ZnCr2O2Se2 (Cm)

The starting structure is that of MgCr2O4 (Fd-3m), with Mg replaced by Zn and half of the O replaced by Se in one ordered arrangement.

Our DFT code relaxed the cell in PBEsol, with our DFT code's soft PAW datasets, plane waves to 420 eV, Gaussian smearing of 0.02 eV. That geometry also served for the hybrid PBE0 (our DFT code) and r2SCAN (VASP).

Computing times, on virtual CPUs of a shared Intel Xeon (Granite Rapids) server
Method | k-points | One run
PBEsol (our DFT code) | 5×5×4 | 84 s on 6 CPUs
r2SCAN (VASP) | 5×5×4 | not given
PBE0 (our DFT code) | 3×3×3 | 5.1 min on 4 CPUs
One run is the wall time to compute the 14-atom cell from scratch, at fixed geometry with those k-points, plus any analysis of its bands, orbitals and charges, which differs between methods.

The PBE0 k-mesh misses a band edge, which was reached by a step of 0.35 eV along the PBEsol bands. The spins were started parallel.

data_ZnCr2O2Se2
_symmetry_space_group_name_H-M 'Cm'
_symmetry_Int_Tables_number 8
_cell_length_a 11.923
_cell_length_b 6.45
_cell_length_c 6.642
_cell_angle_alpha 90
_cell_angle_beta 121.86
_cell_angle_gamma 90
loop_
_atom_site_label
_atom_site_fract_x
_atom_site_fract_y
_atom_site_fract_z
O1 0.1522 0.2829 0.1403
O2 0.832 0 0.4942
O3 0.3464 0 0.1822
Cr1 0.3526 0.2565 0.3466
Cr2 0.6475 0 0.3553
Cr3 0.6213 0 0.8853
Zn1 0.0878 0 0.1118
Zn2 0.2593 0 0.8505
Se1 0.0979 0.2568 0.5855
Se2 0.8707 0 0.0687
Se3 0.3798 0 0.6569

Band gap (eV): PBEsol gives 0.21, PBE0 gives 2.14, r2SCAN gives 0.86
Formation energy (eV/atom): PBEsol gives −0.996
Spin moment per atom (μB): PBEsol gives 0.86, PBE0 gives 0.86, r2SCAN gives 0.86
Volume per atom (Å³): PBEsol gives 15.49

The PBEsol gap is so narrow that the bands may be crossed or inverted.